TaCu2 (I4/mmm)

TaCu2 was built from NbCu2 (I4/mmm) by replacing Nb by Ta.

We optimised the atoms and lattice with plane-wave r2SCAN in our DFT code, keeping the symmetry. For comparison we relaxed it with PBEsol (our DFT code).

Computing times, on virtual CPUs of a shared AMD EPYC server
Method | k-points | One run
r2SCAN (our DFT code) | 14×14×14 | 46 s on 1 CPU
PBEsol (our DFT code) | 14×14×14 | 24 s on 1 CPU
rSCAN (GPAW) | 14×14×14 | not given
HSE06 (our DFT code) | 11×11×11 | 22 s on 6 CPUs
HISS+SOC (our DFT code) | 11×11×11 | 67 s on 16 CPUs
RPA@r2SCAN (VASP) | n/a | not given
One run is the wall time to compute the 3-atom cell from scratch, at fixed geometry with those k-points, plus any analysis of its bands, orbitals and charges, which differs between methods. The RPA's time for a cell covers about twenty starts of its program, on the primitive cell and several k-meshes, which count as one run.

The plasma energy is the unscreened one, from the bands' slopes on the Fermi surface, which was sampled on a fine grid of its own, and not on the k-mesh. It is not the plasmon's energy, which is shifted by transitions between bands. Among metals that have been measured, Drude fits to optical data mostly come within 10% of such values for simple and noble metals. They are up to about 40% lower for transition metals and their compounds, and lower still for strongly correlated ones. The mean over directions is a root mean square. Spin-orbit coupling can matter with Ta: in tests on metals with 5d elements, it lowered the plasma energy by 5% typically and 17% at most. The resistivity is only the part that phonons cause in a perfect, ordered crystal, by the Boltzmann equation with harmonic phonons and no thermal expansion. In tests, half of 74 compounds measured 1.1 to 2 times r2SCAN's value, or 1.2 to 2.1 times PBEsol's, in part from their defects. A quarter measured more, carbides often several times as much, and a few about a third less than was computed. Spin-orbit coupling is left out, and can matter with Ta: in tests with Ta, W, Re, Ir and Pt, leaving it out put the resistivity 4 to 36% low. The mean over directions is the inverse of the mean conductivity, and is near a polycrystal's value.

The crystal is tetragonal, I4/mmm (No. 139), with a = 2.775 Å, c = 10.667 Å. Its sites are Cu 4e (0, 0, 0.3216); Ta 2a (0, 0, 0).

Property | r2SCAN | PBEsol
Formation energy (eV/atom) | 0.108 | 0.094
Volume per atom (Å³) | 13.69 | 13.49
Resistivity from phonons at 300 K (mean over directions), in μΩ cm | 19.7 | 16.9
Drude plasma energy (mean over directions), in eV | 7.20 | 7.29

It has no band gap in r2SCAN. It has none in HSE06 or HISS+SOC either.

At 0 K, r2SCAN finds no imaginary vibration in a supercell of 375 atoms. In r2SCAN it is unstable against its elements. The RPA's numerical error is about 5 meV per atom in a crystal with a clear gap and 15 in one without, or at times three times that, so it doesn't resolve smaller differences. In RPA@r2SCAN (VASP), at the r2SCAN geometry, this crystal's formation energy from the elements is 0.119 eV/atom.